Relaxed structures: CaCo2Si2

In CaCo2Si2, every Ca atom was replaced by Sr, Y or Ba. Each began in the structure of CaCo2Si2, and the atoms and the lattice relaxed within its symmetry.

CaCo2Si2 (I4/mmm), relaxed in SG4 (VASP):
{"group": "I4/mmm", "cell": {"a": 3.848, "c": 9.803}, "sites": [["Ca", "2a", 0, 0, 0], ["Co", "4d", 0, 0.5, 0.25], ["Si", "4e", 0, 0, 0.3685]]}

SrCo2Si2 (I4/mmm), relaxed in SG4 (VASP):
{"group": "I4/mmm", "cell": {"a": 3.902, "c": 10.411}, "sites": [["Co", "4d", 0, 0.5, 0.25], ["Si", "4e", 0, 0, 0.3583], ["Sr", "2a", 0, 0, 0]]}

SrCo2Si2 (I4/mmm), relaxed in HSE06 (our DFT code):
{"group": "I4/mmm", "cell": {"a": 3.908, "c": 10.661}, "sites": [["Co", "4d", 0, 0.5, 0.25], ["Si", "4e", 0, 0, 0.3495], ["Sr", "2a", 0, 0, 0]]}

YCo2Si2 (I4/mmm), relaxed in SG4 (VASP):
{"group": "I4/mmm", "cell": {"a": 3.833, "c": 9.671}, "sites": [["Co", "4d", 0, 0.5, 0.25], ["Si", "4e", 0, 0, 0.3717], ["Y", "2a", 0, 0, 0]]}

BaCo2Si2 (I4/mmm), relaxed in SG4 (VASP):
{"group": "I4/mmm", "cell": {"a": 3.881, "c": 11.828}, "sites": [["Ba", "2a", 0, 0, 0], ["Co", "4d", 0, 0.5, 0.25], ["Si", "4e", 0, 0, 0.3426]]}

YCo2Si2 (I4/mmm), held on the lattice of CaCo2Si2, relaxed in r2SCAN (our DFT code):
{"group": "I4/mmm", "cell": {"a": 3.866, "c": 9.882}, "sites": [["Co", "4d", 0, 0.5, 0.25], ["Si", "4e", 0, 0, 0.3695], ["Y", "2a", 0, 0, 0]]}

YCo2Si2 (I4/mmm), held on the lattice of CaCo2Si2, relaxed in PBEsol (our DFT code):
{"group": "I4/mmm", "cell": {"a": 3.845, "c": 9.812}, "sites": [["Co", "4d", 0, 0.5, 0.25], ["Si", "4e", 0, 0, 0.3707], ["Y", "2a", 0, 0, 0]]}

YCo2Si2 (I4/mmm), held on the lattice of CaCo2Si2, relaxed in SG4 (VASP):
{"group": "I4/mmm", "cell": {"a": 3.848, "c": 9.803}, "sites": [["Co", "4d", 0, 0.5, 0.25], ["Si", "4e", 0, 0, 0.3711], ["Y", "2a", 0, 0, 0]]}

YCo2Si2 (I4/mmm), held on the lattice of CaCo2Si2, relaxed in HSE06 (our DFT code):
{"group": "I4/mmm", "cell": {"a": 3.871, "c": 9.771}, "sites": [["Co", "4d", 0, 0.5, 0.25], ["Si", "4e", 0, 0, 0.3678], ["Y", "2a", 0, 0, 0]]}
